Relaxed structures from a DFT study of interstitial W in ZrO2 (P42/nmc)

They can include metastable forms and reference structures, such as a clean host or a free molecule. Learned potentials proposed many of the starting structures, and made any amorphous part.

A periodic cell (O96WZr48, charge +3, atomic moments summing to 0.9 μB), relaxed in r2SCAN:
145
Lattice="0 -7.2017 10.4544 7.2017 -10.8025 0 7.2017 10.8025 0" pbc="T T T"
O 8.138 -6.251 0.224
O 4.465 -2.749 0.22
O 4.465 4.552 0.224
O 8.139 8.054 0.22
O 4.508 -6.319 0.255
O 8.098 -2.68 0.26
O 11.706 -2.68 0.261
O 0.879 0.901 0.318
O 4.523 0.904 0.319
O 8.079 0.903 0.25
O 11.725 0.902 0.251
O 8.097 4.484 0.256
Zr 7.962 -7.949 1.306
Zr 4.503 -4.546 1.309
Zr 8.103 -4.452 1.309
Zr 11.702 -4.452 1.31
Zr 0.759 -1.051 1.303
Zr 4.64 -1.05 1.302
Zr 8.133 -0.889 1.304
Zr 11.671 -0.889 1.304
W 2.701 0.9 1.306
Zr 8.131 2.692 1.307
Zr 11.674 2.692 1.307
Zr 4.642 2.855 1.306
Zr 8.101 6.256 1.309
O 9.904 -8.08 2.293
O 2.699 -0.923 2.294
O 6.258 -8.128 2.39
O 2.701 -4.476 2.352
O 6.303 -4.501 2.351
O 9.902 -4.522 2.359
O 6.345 -0.871 2.389
O 9.902 -0.9 2.367
O 13.459 -0.871 2.389
O 6.345 2.675 2.391
O 9.903 2.702 2.361
O 6.301 6.301 2.35
O 8.238 -9.902 2.822
O 4.366 0.898 2.822
O 4.494 -6.291 2.867
O 8.085 -6.323 2.867
O 0.881 -2.679 2.862
O 4.52 -2.679 2.861
O 8.109 -2.708 2.872
O 11.696 -2.708 2.872
O 8.111 0.901 2.876
O 11.694 0.901 2.877
O 4.519 4.48 2.868
O 8.11 4.511 2.867
Zr 6.3 -9.905 3.913
Zr 2.701 -6.314 3.927
Zr 6.282 -6.295 3.94
Zr 9.903 -6.252 3.919
Zr 2.701 -2.748 3.916
Zr 6.317 -2.699 3.942
Zr 9.902 -2.685 3.922
Zr 13.488 -2.699 3.943
Zr 6.303 0.896 3.913
Zr 9.902 0.904 3.924
Zr 6.322 4.507 3.941
Zr 2.701 0.9 4.187
O 6.34 -11.693 4.967
O 6.328 -8.109 4.973
O 9.903 -8.045 5.003
O 2.701 -4.509 4.961
O 6.294 -4.498 4.975
O 9.902 -4.484 4.967
O 13.512 -4.499 4.976
O 2.701 -0.954 5.012
O 6.263 -0.891 4.967
O 9.903 -0.89 4.983
O 6.275 2.692 4.973
O 9.902 2.687 4.972
O 4.543 -9.907 5.465
O 8.139 -9.901 5.5
O 4.512 -6.31 5.474
O 8.098 -6.277 5.488
O 11.707 -6.277 5.489
O 0.894 -2.715 5.479
O 4.507 -2.715 5.478
O 8.089 -2.686 5.482
O 11.716 -2.686 5.483
O 4.464 0.901 5.5
O 8.06 0.895 5.465
O 8.091 4.492 5.474
Zr 4.536 -8.119 6.514
Zr 8.103 -8.068 6.548
Zr 11.702 -8.069 6.548
Zr 0.862 -4.499 6.519
Zr 4.539 -4.499 6.519
Zr 8.11 -4.482 6.535
Zr 11.696 -4.483 6.535
Zr 8.11 -0.891 6.534
Zr 11.696 -0.891 6.534
Zr 8.067 2.683 6.514
Zr 8.099 -11.736 6.553
Zr 4.504 -0.934 6.553
O 6.295 -11.707 7.584
O 9.902 -11.74 7.606
O 2.701 -8.068 7.565
O 6.318 -8.104 7.589
O 9.902 -8.097 7.596
O 2.701 -4.526 7.567
O 6.324 -4.488 7.589
O 9.902 -4.511 7.585
O 13.481 -4.489 7.589
O 6.309 -0.904 7.584
O 9.903 -0.852 7.59
O 6.286 2.699 7.589
O 8.104 -13.52 8.093
O 4.497 -9.872 8.088
O 8.108 -9.92 8.099
O 0.849 -6.296 8.06
O 4.553 -6.296 8.06
O 8.1 -6.308 8.104
O 11.705 -6.309 8.104
O 4.499 -2.718 8.094
O 8.117 -2.684 8.094
O 11.688 -2.684 8.094
O 4.496 0.883 8.1
O 8.107 0.931 8.088
Zr 2.701 -6.299 8.882
Zr 6.289 -13.484 9.124
Zr 6.309 -9.918 9.12
Zr 9.902 -9.895 9.143
Zr 9.902 -6.304 9.147
Zr 6.314 -2.681 9.124
Zr 9.903 -2.706 9.149
Zr 6.295 0.884 9.12
Zr 2.701 -9.916 9.151
Zr 6.331 -6.299 9.153
Zr 13.475 -6.301 9.153
Zr 2.701 -2.68 9.159
O 6.327 -15.285 10.206
O 6.302 -11.701 10.19
O 9.902 -11.68 10.192
O 6.276 -8.118 10.205
O 9.902 -8.089 10.213
O 13.528 -8.119 10.205
O 2.702 -7.966 10.243
O 2.701 -4.633 10.244
O 6.278 -4.482 10.205
O 9.903 -4.512 10.207
O 6.302 -0.898 10.189
O 9.903 -0.919 10.182

A periodic cell (O96WZr48, charge +5, atomic moments summing to 0.9 μB), relaxed in r2SCAN:
145
Lattice="0 -7.2017 10.4544 7.2017 -10.8025 0 7.2017 10.8025 0" pbc="T T T"
O 4.53 -6.354 0.24
O 8.188 -6.232 0.199
O 4.416 -2.773 0.186
O 8.046 0.898 0.244
O 11.762 0.902 0.244
O 8.076 4.45 0.24
O 4.423 4.574 0.197
O 8.189 8.031 0.187
O 8.071 -2.654 0.265
O 11.738 -2.653 0.265
O 0.845 0.897 0.531
O 4.566 0.903 0.534
Zr 7.918 -7.881 1.3
Zr 4.503 -4.581 1.295
Zr 8.105 -4.423 1.304
Zr 11.703 -4.421 1.304
Zr 0.712 -1.125 1.295
Zr 4.688 -1.127 1.293
Zr 8.136 -0.878 1.328
Zr 11.67 -0.876 1.327
W 2.705 0.898 1.323
Zr 8.134 2.676 1.325
Zr 11.672 2.677 1.327
Zr 4.692 2.925 1.299
Zr 8.101 6.223 1.294
O 9.907 -8.043 2.117
O 2.699 -0.965 2.117
O 2.7 -4.472 2.338
O 6.263 -8.157 2.413
O 6.303 -4.509 2.355
O 9.905 -4.524 2.372
O 9.903 -0.911 2.387
O 6.341 -0.846 2.414
O 13.465 -0.839 2.414
O 6.343 2.64 2.413
O 9.903 2.701 2.37
O 6.302 6.297 2.354
O 0.88 -2.666 2.849
O 4.521 -2.668 2.848
O 8.428 -9.902 2.89
O 4.496 -6.3 2.852
O 8.087 -6.344 2.865
O 8.106 -2.706 2.865
O 11.701 -2.703 2.865
O 4.177 0.893 2.893
O 8.118 0.896 2.874
O 11.686 0.898 2.873
O 4.521 4.459 2.865
O 8.106 4.501 2.852
Zr 2.7 -6.337 3.929
Zr 6.278 -6.288 3.947
Zr 9.905 -6.21 3.932
Zr 2.7 -2.787 3.918
Zr 6.315 -2.707 3.95
Zr 9.902 -2.664 3.921
Zr 9.902 0.9 3.924
Zr 6.328 4.513 3.948
Zr 6.279 -9.908 3.954
Zr 13.489 -2.706 3.951
Zr 6.322 0.893 3.954
Zr 2.701 0.897 4.349
O 2.7 -4.523 4.939
O 6.356 -11.705 4.984
O 6.341 -8.097 4.986
O 9.907 -8.008 5.026
O 6.294 -4.501 4.985
O 9.903 -4.465 4.981
O 13.514 -4.5 4.984
O 2.697 -0.992 5.042
O 6.245 -0.905 4.984
O 9.903 -0.878 5.004
O 6.262 2.705 4.986
O 9.9 2.665 4.97
O 4.598 -9.91 5.437
O 8.005 0.891 5.437
O 4.503 -6.317 5.467
O 8.099 -6.259 5.482
O 11.708 -6.257 5.483
O 0.887 -2.732 5.461
O 4.514 -2.731 5.461
O 8.087 -2.679 5.469
O 11.72 -2.68 5.469
O 8.098 4.485 5.468
O 8.111 -9.901 5.552
O 4.492 0.9 5.554
Zr 4.561 -8.125 6.509
Zr 0.838 -4.502 6.512
Zr 4.562 -4.498 6.512
Zr 8.116 -4.469 6.53
Zr 11.691 -4.469 6.531
Zr 8.104 -0.894 6.532
Zr 11.704 -0.893 6.531
Zr 8.044 2.673 6.51
Zr 8.089 -11.769 6.563
Zr 8.099 -8.041 6.555
Zr 11.701 -8.037 6.555
Zr 4.519 -0.963 6.563
O 2.701 -8.089 7.529
O 2.701 -4.513 7.523
O 9.903 -11.798 7.626
O 6.29 -11.715 7.596
O 6.334 -8.121 7.601
O 9.902 -8.103 7.617
O 6.345 -4.471 7.596
O 9.903 -4.518 7.602
O 13.46 -4.47 7.597
O 6.315 -0.913 7.595
O 9.904 -0.794 7.592
O 6.271 2.683 7.601
O 8.091 -13.526 8.079
O 8.122 -9.952 8.118
O 4.509 -9.87 8.06
O 0.81 -6.297 8.051
O 4.593 -6.303 8.051
O 8.106 -6.314 8.098
O 11.701 -6.315 8.099
O 4.515 -2.726 8.078
O 8.138 -2.66 8.075
O 11.668 -2.662 8.076
O 4.483 0.847 8.118
O 8.095 0.934 8.06
Zr 2.701 -6.299 8.738
Zr 6.273 -13.48 9.107
Zr 2.703 -9.999 9.093
Zr 6.321 -9.931 9.105
Zr 9.903 -6.309 9.143
Zr 6.332 -2.678 9.106
Zr 2.701 -2.6 9.112
Zr 6.285 0.874 9.104
Zr 9.903 -9.859 9.154
Zr 6.362 -6.304 9.156
Zr 13.445 -6.303 9.155
Zr 9.903 -2.757 9.154
O 6.379 -15.285 10.205
O 6.301 -11.706 10.201
O 9.903 -11.637 10.204
O 6.229 -8.124 10.204
O 9.906 -8.072 10.243
O 13.575 -8.122 10.205
O 2.712 -7.765 10.217
O 2.704 -4.834 10.216
O 6.232 -4.481 10.203
O 9.902 -4.536 10.23
O 9.904 -0.972 10.171
O 6.308 -0.902 10.201

A periodic cell (O40WZr20, charge +4), relaxed in r2SCAN:
61
Lattice="3.6008 7.2017 -5.2272 3.6008 7.2017 5.2272 7.2017 -3.6008 -5.2272" pbc="T T T"
O 10.089 2.41 -8.104
O 8.081 4.434 -7.667
Zr 6.269 4.413 -6.508
Zr 9.653 4.785 -6.482
O 9.844 2.854 -5.68
O 6.258 6.313 -5.482
O 13.556 9.913 -5.521
O 6.304 2.632 -5.421
O 9.898 6.396 -5.338
O 8.188 0.918 -5.019
O 4.543 4.428 -4.984
O 8.024 4.562 -5.013
O 8.065 8.119 -4.985
O 11.726 8.129 -5.005
Zr 4.487 6.327 -4.229
Zr 8.1 2.736 -3.96
Zr 8.09 -0.817 -3.927
Zr 4.512 2.637 -3.91
Zr 11.714 6.32 -3.911
Zr 8.049 6.377 -3.854
Zr 8.049 9.939 -3.918
Zr 11.723 9.853 -3.852
O 9.85 2.704 -2.855
O 6.252 -0.869 -2.795
O 6.367 2.689 -2.818
O 2.718 2.763 -2.808
O 9.895 6.279 -2.819
O 6.109 6.432 -2.8
O 6.256 9.828 -2.789
O 9.88 9.928 -2.823
O 8.159 4.552 -2.458
O 8.082 0.853 -2.394
O 4.531 0.975 -2.383
O 8.112 8.1 -2.415
O 11.631 8.082 -2.448
O 4.283 8.017 -2.273
O 8.07 11.698 -2.344
O 4.669 4.472 -2.152
Zr 9.876 8.105 -1.357
Zr 2.781 0.915 -1.284
Zr 6.308 0.938 -1.293
Zr 6.583 4.276 -1.303
Zr 2.578 4.36 -1.308
Zr 9.957 4.597 -1.304
W 4.45 6.269 -1.303
Zr 6.355 8.213 -1.291
Zr 6.227 11.697 -1.284
O 6.219 6.128 -0.329
O 2.712 2.655 -0.153
O 9.879 6.377 -0.189
O 6.241 9.936 -0.159
O 6.284 2.679 -0.126
O 0.846 0.989 0.207
O 8.175 4.468 0.208
O 4.572 7.921 0.189
O 7.966 8.077 0.223
O 4.244 4.696 0.269
Zr 8.133 6.268 1.29
Zr 4.53 6.308 1.616
O 6.384 6.3 2.424
O 4.548 8.123 2.851

A periodic cell (O40WZr20, charge +5, atomic moments summing to 0.9 μB), relaxed in r2SCAN:
61
Lattice="3.6008 7.2017 -5.2272 3.6008 7.2017 5.2272 7.2017 -3.6008 -5.2272" pbc="T T T"
O 9.914 2.76 -7.993
O 7.873 4.483 -7.615
Zr 9.893 4.489 -6.516
Zr 6.304 4.44 -6.166
O 6.285 6.33 -5.466
O 6.287 2.573 -5.411
O 9.922 2.66 -5.409
O 9.874 6.297 -5.408
O 13.436 9.921 -5.39
O 8.135 0.817 -5.003
O 8.114 4.431 -4.963
O 4.471 4.494 -4.957
O 8.134 8.026 -5.048
O 11.705 8.076 -5.034
Zr 8.121 -0.94 -3.876
Zr 8.091 2.564 -3.894
Zr 4.377 2.685 -3.895
Zr 8.205 6.232 -3.909
Zr 11.693 6.307 -3.947
Zr 4.494 6.354 -3.901
Zr 7.87 9.599 -3.882
Zr 11.864 9.769 -3.892
Zr 4.759 -0.706 -3.84
O 9.8 9.951 -3.009
O 6.276 2.693 -2.871
O 6.319 6.241 -2.908
O 9.857 2.622 -2.752
O 2.615 2.668 -2.778
O 9.964 6.299 -2.774
O 6.378 -0.93 -2.702
O 6.264 9.907 -2.718
O 4.519 0.905 -2.386
O 8.089 0.913 -2.364
O 4.406 4.451 -2.384
O 8.191 4.505 -2.397
O 4.518 8.048 -2.389
O 8.075 8.038 -2.388
O 11.676 8.199 -2.392
O 8.351 11.849 -2.345
Zr 6.31 4.476 -1.663
Zr 2.697 0.897 -1.305
Zr 2.637 4.463 -1.283
Zr 9.969 4.486 -1.299
Zr 9.874 8.012 -1.283
Zr 6.307 11.695 -1.286
Zr 6.327 0.94 -1.243
Zr 6.25 8.028 -1.24
O 6.001 6.052 -0.296
O 2.712 2.627 -0.171
O 6.35 2.896 -0.214
O 6.302 9.879 -0.184
O 9.88 6.288 -0.149
O 0.87 0.907 0.213
O 8.011 8.068 0.193
O 4.45 8.151 0.167
O 7.976 4.625 0.4
O 4.445 4.36 0.502
W 6.224 4.517 1.311
Zr 4.28 6.461 1.296
O 6.365 6.327 2.085
O 4.494 7.994 2.814

A periodic cell (O96WZr48, charge +5, atomic moments summing to 0.9 μB), relaxed in r2SCAN:
145
Lattice="0 -7.2017 10.4544 7.2017 -10.8025 0 7.2017 10.8025 0" pbc="T T T"
O 4.549 -6.343 0.238
O 8.147 -6.279 0.236
O 4.528 -2.763 0.239
O 8.101 -2.69 0.237
O 11.753 -2.679 0.24
O 8.042 0.881 0.215
O 11.792 0.882 0.224
O 8.118 8.048 0.239
O 0.985 0.87 0.318
O 4.485 0.867 0.29
O 4.516 4.535 0.252
O 8.084 4.463 0.267
Zr 8.135 -8.074 1.293
Zr 4.567 -4.53 1.293
Zr 8.143 -4.478 1.284
Zr 11.715 -4.476 1.304
Zr 0.895 -0.968 1.34
Zr 4.506 -0.978 1.333
Zr 8.123 -0.902 1.295
Zr 11.713 -0.898 1.31
Zr 4.521 2.736 1.287
Zr 8.065 2.655 1.31
Zr 11.767 2.652 1.293
Zr 8.061 6.279 1.319
O 2.723 -4.571 2.314
O 9.926 2.709 2.332
O 6.364 -8.122 2.368
O 9.925 -8.14 2.361
O 6.364 -4.515 2.369
O 9.924 -4.525 2.362
O 2.701 -1.012 2.402
O 6.324 -0.953 2.356
O 13.504 -0.932 2.367
O 9.915 -0.836 2.368
O 6.274 2.651 2.369
O 6.278 6.275 2.383
O 4.607 -6.318 2.821
O 8.152 -6.335 2.838
O 11.688 -2.695 2.846
O 8.107 0.91 2.831
O 8.116 -9.967 2.895
O 0.89 -2.765 2.85
O 4.502 -2.766 2.864
O 8.139 -2.701 2.854
O 4.487 0.802 2.864
O 11.718 0.922 2.852
O 8.048 4.442 2.873
O 4.511 4.459 2.857
Zr 2.751 -6.325 3.595
Zr 6.32 -9.894 3.899
Zr 9.936 -6.357 3.903
Zr 6.412 -6.304 3.859
Zr 9.917 -2.771 3.911
Zr 2.676 -2.675 3.922
Zr 6.326 -2.717 3.868
Zr 13.484 -2.673 3.895
Zr 6.28 0.806 3.86
Zr 9.915 0.81 3.891
Zr 2.713 0.894 3.904
Zr 6.259 4.461 3.911
O 2.285 -4.73 4.902
O 9.949 -0.992 4.948
O 6.201 -11.672 4.954
O 9.914 -8.119 5
O 6.088 -8.048 4.971
O 9.921 -4.571 4.988
O 6.258 -4.529 5.002
O 13.574 -4.518 4.983
O 6.25 -0.975 4.962
O 2.678 -0.865 4.985
O 6.364 2.612 4.962
O 9.817 2.891 5.042
O 8.07 -6.339 5.447
O 4.383 -2.705 5.443
O 0.852 -2.552 5.427
O 8.143 0.705 5.375
O 4.359 -9.924 5.479
O 7.998 -9.836 5.486
O 11.768 -6.346 5.459
O 8.105 -2.785 5.473
O 11.74 -2.775 5.471
O 4.534 0.899 5.482
O 4.259 -6.133 5.576
O 7.97 4.386 5.832
Zr 8.093 -11.594 6.55
Zr 4.612 -8.235 6.535
Zr 11.701 -8.124 6.545
W 2.551 -6.196 6.539
Zr 8.195 -4.57 6.528
Zr 11.68 -4.561 6.521
Zr 0.673 -4.233 6.523
Zr 11.695 -0.982 6.489
Zr 4.507 -0.87 6.527
Zr 7.907 2.335 6.458
Zr 8.159 -8.085 6.579
Zr 4.801 -4.294 6.588
Zr 8.121 -1.048 6.557
O 2.793 -4.412 7.271
O 2.52 -7.901 7.507
O 9.902 -11.72 7.599
O 6.275 -11.631 7.583
O 9.935 -8.127 7.605
O 6.33 -8.039 7.592
O 9.933 -4.528 7.604
O 13.406 -4.483 7.64
O 6.318 -0.934 7.579
O 9.919 -0.855 7.583
O 6.306 2.723 7.627
O 6.443 -4.531 7.671
O 4.333 -6.273 8.046
O 8.091 -13.528 8.072
O 8.115 -9.879 8.098
O 4.451 -9.719 8.098
O 8.15 -6.343 8.093
O 11.729 -6.332 8.094
O 4.551 -2.742 8.101
O 8.153 -2.688 8.104
O 11.697 -2.653 8.086
O 4.521 0.876 8.088
O 8.108 0.898 8.058
O 1.12 -5.938 8.189
Zr 9.918 -9.878 9.146
Zr 13.544 -6.293 9.145
Zr 6.274 -13.507 9.175
Zr 2.688 -10.037 9.197
Zr 6.293 -9.913 9.159
Zr 6.336 -6.327 9.169
Zr 9.945 -6.316 9.157
Zr 9.938 -2.758 9.167
Zr 6.363 -2.692 9.203
Zr 2.716 -2.622 9.166
Zr 6.298 0.9 9.183
Zr 2.735 -6.364 9.479
O 6.377 -15.317 10.215
O 6.319 -11.71 10.203
O 9.927 -11.67 10.205
O 6.262 -8.115 10.194
O 9.92 -8.096 10.225
O 13.6 -8.095 10.195
O 6.257 -4.522 10.216
O 9.926 -4.544 10.211
O 2.75 -4.447 10.187
O 9.923 -0.965 10.208
O 6.326 -0.899 10.219
O 2.728 -8.216 10.262

A periodic cell (O40WZr20, charge +5, atomic moments summing to 0.9 μB), relaxed in r2SCAN:
61
Lattice="3.6008 7.2017 -5.2272 3.6008 7.2017 5.2272 7.2017 -3.6008 -5.2272" pbc="T T T"
O 9.838 2.641 -8.001
O 8.252 4.484 -7.73
Zr 6.622 4.346 -6.644
Zr 9.978 4.568 -6.439
O 13.521 9.944 -5.575
O 9.958 2.691 -5.453
O 6.267 6.25 -5.518
O 6.282 2.724 -5.446
O 9.94 6.389 -5.428
O 8.098 0.902 -5.062
O 8.136 4.523 -5.094
O 8.024 8.05 -5.116
O 11.812 8.139 -5.11
O 4.396 4.658 -4.828
O 4.555 7.944 -4.822
Zr 8.092 -0.928 -3.955
Zr 4.557 2.742 -3.95
Zr 11.723 6.4 -3.992
Zr 8.118 9.794 -3.998
Zr 8.136 2.698 -3.923
Zr 8.166 6.287 -3.926
Zr 11.69 9.912 -3.93
Zr 4.53 6.3 -3.409
O 9.893 2.728 -2.862
O 6.333 -0.924 -2.841
O 2.681 2.664 -2.829
O 6.32 2.717 -2.845
O 9.938 6.172 -2.847
O 6.363 9.932 -2.831
O 9.907 10.032 -2.847
O 6.415 6.349 -2.748
O 4.583 0.942 -2.519
O 8.074 0.858 -2.514
O 8 4.516 -2.494
O 8.214 8.102 -2.482
O 11.632 8.102 -2.478
O 4.487 4.483 -2.226
O 4.567 8.107 -2.219
O 8.122 11.96 -2.086
Zr 6.329 0.902 -1.405
Zr 2.936 1.129 -1.402
Zr 9.629 4.674 -1.397
Zr 6.117 11.457 -1.383
Zr 2.577 4.543 -1.298
Zr 6.472 8.053 -1.291
Zr 9.921 8.118 -1.253
Zr 6.272 4.439 -1.202
W 8.103 13.506 -0.895
O 6.304 2.61 -0.202
O 2.718 2.739 -0.202
O 6.293 6.31 -0.2
O 9.941 6.307 -0.217
O 6.311 9.846 -0.199
O 8.104 4.488 0.14
O 8.142 8.11 0.168
O 4.61 4.453 0.39
O 4.426 8.144 0.393
Zr 4.515 6.299 1.233
Zr 8.119 6.313 1.308
O 6.359 6.287 2.407
O 4.518 7.852 3.145

A periodic cell (O40WZr20, charge +5, atomic moments summing to 0.9 μB), relaxed in r2SCAN:
61
Lattice="3.6008 7.2017 -5.2272 3.6008 7.2017 5.2272 7.2017 -3.6008 -5.2272" pbc="T T T"
O 9.9 2.635 -8.076
O 8.176 4.536 -7.796
Zr 6.521 4.67 -6.689
Zr 9.887 4.48 -6.622
O 6.322 2.674 -5.547
O 6.243 6.277 -5.458
O 13.551 9.866 -5.48
O 9.902 2.759 -5.436
O 9.885 6.198 -5.437
O 8.028 4.44 -5.172
O 8.097 0.897 -5.12
O 11.685 8.071 -5.109
O 4.469 4.279 -4.674
O 8.214 8.031 -4.727
Zr 8.066 -0.904 -3.95
Zr 8.076 6.157 -4.02
Zr 4.445 6.277 -3.972
Zr 11.65 6.286 -3.956
Zr 11.711 9.868 -3.951
Zr 8.143 2.67 -3.939
Zr 8.091 9.882 -3.917
Zr 4.494 2.687 -3.183
O 9.923 2.537 -2.865
O 6.321 6.341 -2.863
O 9.871 6.419 -2.863
O 6.2 9.843 -2.905
O 9.989 9.871 -2.868
O 6.274 -0.859 -2.846
O 2.556 2.605 -2.758
O 6.432 2.745 -2.737
O 4.387 8.035 -2.578
O 7.987 0.891 -2.518
O 8.191 4.499 -2.513
O 11.825 8.061 -2.53
O 4.439 0.883 -2.083
O 4.546 4.499 -2.101
O 8.093 8.428 -1.964
O 8.09 11.316 -1.983
Zr 6.045 7.906 -1.479
Zr 10.18 7.954 -1.463
Zr 6.027 11.818 -1.433
Zr 2.5 0.908 -1.292
Zr 6.472 4.466 -1.272
Zr 9.893 4.499 -1.291
Zr 6.275 0.824 -1.184
Zr 2.713 4.539 -1.192
W 8.086 9.876 -0.633
O 6.237 9.887 -0.359
O 9.824 6.322 -0.252
O 2.751 2.665 -0.237
O 6.25 2.708 -0.217
O 6.345 6.299 -0.232
O 4.548 8.117 0.046
O 0.846 0.896 0.129
O 8.138 4.478 0.14
O 4.406 4.534 0.485
O 8.065 8.298 0.57
Zr 4.507 6.409 1.201
Zr 8.129 6.294 1.257
O 6.254 6.231 2.372
O 4.388 8.067 2.705

A periodic cell (O40WZr20, charge +6), relaxed in HSE06:
61
Lattice="3.6008 7.2017 -5.2272 3.6008 7.2017 5.2272 7.2017 -3.6008 -5.2272" pbc="T T T"
O 9.802 2.638 -7.963
O 8.091 4.507 -7.624
Zr 9.953 4.457 -6.562
Zr 6.299 4.56 -6.519
O 6.131 6.516 -5.579
O 6.259 2.711 -5.448
O 9.91 2.692 -5.429
O 9.884 6.323 -5.424
O 13.574 9.899 -5.391
O 8.054 0.991 -5.127
O 4.484 4.409 -5.053
O 8.082 4.495 -5.08
O 11.697 8.167 -5.074
O 7.863 8.08 -4.783
O 4.482 8.061 -4.657
Zr 7.863 -0.645 -4.026
Zr 8.106 2.744 -3.991
Zr 11.749 6.394 -3.961
W 6.185 8.007 -3.958
Zr 4.645 2.637 -3.918
Zr 4.221 5.976 -3.87
Zr 8.396 6.109 -3.907
Zr 11.667 9.871 -3.864
Zr 8.278 10.09 -3.886
O 6.313 6.321 -3.209
O 6.241 9.675 -3.128
O 2.744 2.676 -2.944
O 6.309 -0.998 -2.802
O 6.392 2.681 -2.793
O 9.815 2.695 -2.791
O 9.978 6.289 -2.78
O 9.916 9.885 -2.762
O 8.146 0.782 -2.481
O 4.613 0.882 -2.398
O 4.509 4.482 -2.402
O 8.078 4.585 -2.428
O 7.924 8.023 -2.355
O 11.678 8.044 -2.432
O 8.052 11.643 -2.425
O 4.718 7.862 -2.292
Zr 2.716 0.89 -1.725
Zr 6.415 0.853 -1.379
Zr 2.641 4.443 -1.292
Zr 6.283 4.376 -1.255
Zr 9.837 4.481 -1.347
Zr 9.843 8.12 -1.34
Zr 6.301 11.774 -1.266
Zr 6.308 8.064 -0.942
O 2.481 2.479 -0.323
O 6.312 6.171 -0.251
O 6.218 9.954 -0.292
O 6.164 2.616 -0.171
O 9.897 6.273 -0.21
O 8.079 4.383 0.182
O 4.409 4.477 0.184
O 4.495 8.105 0.29
O 8.094 8.051 0.282
Zr 8.09 6.144 1.296
Zr 4.377 6.302 1.308
O 6.276 6.273 2.295
O 4.422 8.029 2.846

A periodic cell (O40WZr20, charge +5, net moment 1 μB), relaxed in HSE06:
61
Lattice="3.6008 7.2017 -5.2272 3.6008 7.2017 5.2272 7.2017 -3.6008 -5.2272" pbc="T T T"
O 9.912 2.762 -8.01
O 7.863 4.47 -7.599
Zr 9.893 4.487 -6.518
Zr 6.3 4.444 -6.16
O 6.285 6.335 -5.472
O 6.287 2.571 -5.427
O 9.931 2.657 -5.417
O 9.871 6.29 -5.422
O 13.43 9.92 -5.401
O 8.137 0.815 -4.989
O 8.139 8.021 -5.038
O 11.703 8.071 -5.021
O 8.108 4.431 -4.948
O 4.476 4.498 -4.94
Zr 11.692 6.301 -3.954
Zr 8.12 -0.941 -3.874
Zr 8.087 2.565 -3.894
Zr 4.375 2.689 -3.898
Zr 8.207 6.231 -3.906
Zr 4.496 6.361 -3.9
Zr 7.866 9.595 -3.888
Zr 11.866 9.763 -3.897
Zr 4.76 -0.695 -3.839
O 9.789 9.97 -3.034
O 6.276 2.704 -2.887
O 6.317 6.232 -2.919
O 9.85 2.625 -2.77
O 2.612 2.663 -2.794
O 9.969 6.303 -2.785
O 6.38 -0.935 -2.717
O 6.261 9.908 -2.736
O 4.525 0.905 -2.377
O 4.395 4.444 -2.37
O 8.19 4.514 -2.38
O 4.52 8.043 -2.372
O 8.072 8.044 -2.38
O 11.675 8.206 -2.385
O 8.088 0.918 -2.349
O 8.356 11.869 -2.324
Zr 6.302 4.477 -1.669
Zr 2.703 0.894 -1.307
Zr 2.63 4.461 -1.284
Zr 9.967 4.482 -1.303
Zr 9.872 8.014 -1.286
Zr 6.314 11.699 -1.294
Zr 6.332 0.936 -1.24
Zr 6.25 8.029 -1.235
O 6.004 6.042 -0.303
O 2.715 2.626 -0.183
O 6.363 2.903 -0.232
O 9.873 6.29 -0.161
O 6.304 9.884 -0.201
O 0.866 0.91 0.224
O 4.45 8.144 0.182
O 8.01 8.075 0.203
O 7.971 4.63 0.432
O 4.464 4.351 0.53
W 6.232 4.519 1.312
Zr 4.281 6.452 1.302
O 6.375 6.313 2.07
O 4.494 7.983 2.826

A periodic cell (O40WZr20, charge +4), relaxed in HSE06:
61
Lattice="3.6008 7.2017 -5.2272 3.6008 7.2017 5.2272 7.2017 -3.6008 -5.2272" pbc="T T T"
O 9.891 2.72 -8.004
O 8.075 4.501 -7.615
Zr 6.297 4.467 -6.538
Zr 9.862 4.504 -6.536
O 6.304 2.674 -5.464
O 9.903 2.725 -5.463
O 6.319 6.671 -5.453
O 13.526 9.824 -5.457
O 9.93 6.269 -5.43
O 8.122 0.91 -5.072
O 4.64 4.494 -5.064
O 8.088 4.488 -5.074
O 11.62 8.147 -4.991
O 8.255 8.112 -4.756
Zr 8.104 2.698 -3.952
Zr 7.942 -0.767 -3.914
Zr 4.595 2.73 -3.933
Zr 4.368 6.141 -3.934
Zr 8.267 6.165 -3.916
Zr 11.674 6.391 -3.919
W 6.306 8.101 -3.927
Zr 11.704 9.901 -3.898
Zr 8.238 10.063 -3.937
O 6.316 6.152 -3.096
O 6.292 10.049 -3.095
O 9.858 2.614 -2.859
O 2.708 2.683 -2.903
O 6.348 2.785 -2.86
O 6.296 -1.04 -2.785
O 9.913 6.438 -2.785
O 9.915 9.884 -2.778
O 4.614 0.911 -2.405
O 8.026 0.879 -2.392
O 4.471 4.477 -2.42
O 8.182 4.52 -2.393
O 4.877 8.088 -2.405
O 7.737 8.111 -2.399
O 11.732 8.103 -2.386
O 8.136 11.726 -2.42
Zr 2.702 0.9 -1.743
Zr 6.325 4.486 -1.401
Zr 6.281 11.717 -1.399
Zr 2.707 4.533 -1.31
Zr 9.937 8.097 -1.312
Zr 6.317 0.921 -1.224
Zr 9.891 4.479 -1.224
Zr 6.304 8.102 -0.885
O 2.697 2.33 -0.226
O 6.284 2.778 -0.231
O 6.318 6.191 -0.22
O 9.879 6.332 -0.203
O 6.291 10.013 -0.219
O 4.368 4.509 0.163
O 8.189 4.455 0.236
O 4.521 8.106 0.277
O 8.087 8.096 0.277
O 0.758 0.888 0.465
Zr 8.134 6.21 1.309
Zr 4.41 6.272 1.294
O 6.296 6.318 2.323
O 4.392 8.088 2.82
